Relaxed structures: YSc2In2N5

A uniaxial stress strained YSc2In2N5 along [1-100]. Positive strain is tensile. Indices refer to the conventional cell of the ordered crystal (R-3m). The atoms and the rest of the lattice relaxed, so that the only stress is the imposed one.

YSc2In2N5 (R-3m), -2% uniaxial strain along [1-100], relaxed in PBEsol (VASP):
{"group": "C2/m", "cell": {"a": 5.596, "b": 3.317, "c": 13.293, "beta": 97.75}, "sites": [["In", "4i", 0.0989, 0.5, 0.7929], ["N", "2d", 0, 0.5, 0.5], ["N", "4i", 0.1039, 0, 0.3103], ["N", "4i", 0.1989, 0.5, 0.1046], ["Sc", "4i", 0.1999, 0, 0.5971], ["Y", "2a", 0, 0, 0]]}

YSc2In2N5 (R-3m), -1% uniaxial strain along [1-100], relaxed in PBEsol (VASP):
{"group": "C2/m", "cell": {"a": 5.654, "b": 3.306, "c": 13.27, "beta": 97.99}, "sites": [["In", "4i", 0.0983, 0.5, 0.7929], ["N", "2d", 0, 0.5, 0.5], ["N", "4i", 0.1036, 0, 0.3103], ["N", "4i", 0.2002, 0.5, 0.1046], ["Sc", "4i", 0.1996, 0, 0.5971], ["Y", "2a", 0, 0, 0]]}

YSc2In2N5 (R-3m), +1% uniaxial strain along [1-100], relaxed in PBEsol (VASP):
{"group": "C2/m", "cell": {"a": 5.768, "b": 3.288, "c": 13.235, "beta": 98.58}, "sites": [["In", "4i", 0.0969, 0.5, 0.793], ["N", "2d", 0, 0.5, 0.5], ["N", "4i", 0.1032, 0, 0.3103], ["N", "4i", 0.2029, 0.5, 0.1044], ["Sc", "4i", 0.1985, 0, 0.5972], ["Y", "2a", 0, 0, 0]]}

YSc2In2N5 (R-3m), +2% uniaxial strain along [1-100], relaxed in PBEsol (VASP):
{"group": "C2/m", "cell": {"a": 5.825, "b": 3.28, "c": 13.224, "beta": 98.95}, "sites": [["In", "4i", 0.0962, 0.5, 0.793], ["N", "2d", 0, 0.5, 0.5], ["N", "4i", 0.1029, 0, 0.3103], ["N", "4i", 0.2044, 0.5, 0.1043], ["Sc", "4i", 0.1978, 0, 0.5972], ["Y", "2a", 0, 0, 0]]}

YSc2In2N5 (R-3m), +2% uniaxial strain along [1-100], other dimensions held, relaxed in PBEsol (VASP):
{"group": "C2/m", "cell": {"a": 5.825, "b": 3.297, "c": 13.257, "beta": 98.42}, "sites": [["In", "4i", 0.0964, 0.5, 0.7931], ["N", "2d", 0, 0.5, 0.5], ["N", "4i", 0.1039, 0, 0.3103], ["N", "4i", 0.2032, 0.5, 0.1042], ["Sc", "4i", 0.1976, 0, 0.5973], ["Y", "2a", 0, 0, 0]]}
